Crystal record: Fe2OSe (I-4m2)

This crystal was modelled from Cu2OSe (C2; itself made from CuO by substitution) by replacing Cu by Fe.

Method
Our DFT code relaxed the cell in LDA, with our DFT code's soft PAW datasets, plane waves to 420 eV, Gaussian smearing of 0.1 eV. That geometry also served for the hybrid HSE06 (our DFT code) and r2SCAN (our DFT code). A copy was also relaxed with the machine-learned potential PET-OMat-S.

Computing times, on virtual CPUs of a shared Intel Xeon (Granite Rapids) server
Method | k-points | One run
LDA (our DFT code) | 13×13×7 | 3.4 min on 2 CPUs
r2SCAN (our DFT code) | 13×13×7 | 2.6 min on 2 CPUs
HSE06 (our DFT code) | 7×7×4 | 2 min on 6 CPUs
PET-OMat-S | n/a | under 1 s on 1 CPU
One run is the wall time to compute the 4-atom cell from scratch, at fixed geometry with those k-points, plus any analysis of its bands, orbitals and charges, which differs between methods.

The cell's proportions changed by 45% as it relaxed. A machine-learned potential finds that this structure, once disturbed, distorts and gains at least 76 meV per atom. Relaxed with LDA (VASP) in place of LDA (our DFT code), this cell has proportions that differ by 6%, so its geometry is uncertain. The density of states is a broadened average over interpolated bands, and can be 20% or more from the value at the Fermi level itself. The Fermi velocity is from interpolated bands, which at times puts it 10 to 20% too low. Bulk Fe2OSe was computed with parallel spins. At its relaxed geometry under LDA, the lower of two antiparallel starts ends about 25 meV per magnetic atom lower, so the moment, gap and stability given are not the ground state's.

Structure
The crystal is tetragonal (I-4m2). Its primitive cell in POSCAR format:
Fe2OSe
1.0
2.1306 -2.1649 -0.3841
2.1306 2.1649 -0.3841
-1.2366 0 5.3434
O Fe Se
1 2 1
Direct
0.4375 0.5625 0.5
0.3213 0.9463 0.2677
0.0537 0.6787 0.7323
0.6875 0.3125 0

Properties
Formation energy (eV/atom): LDA gives −0.470
Spin moment per atom (μB): LDA gives 1.39, HSE06 gives 1.89, r2SCAN gives 1.78
Volume per atom (Å³): LDA gives 11.81, PET-OMat-S gives 15.66
Density of states at E_F (states/eV per atom): LDA gives 1.08, r2SCAN gives 0.64
Mean Fermi velocity (10⁵ m/s): LDA gives 1.3, r2SCAN gives 2.3

It has no band gap in LDA, and the states at the Fermi level are mainly Fe d. In VASP, LDA converged to another spin state.

Stability
At 0 K, PET-OMat-S finds it unstable, with imaginary vibration at the zone centre (down to 124i cm⁻¹).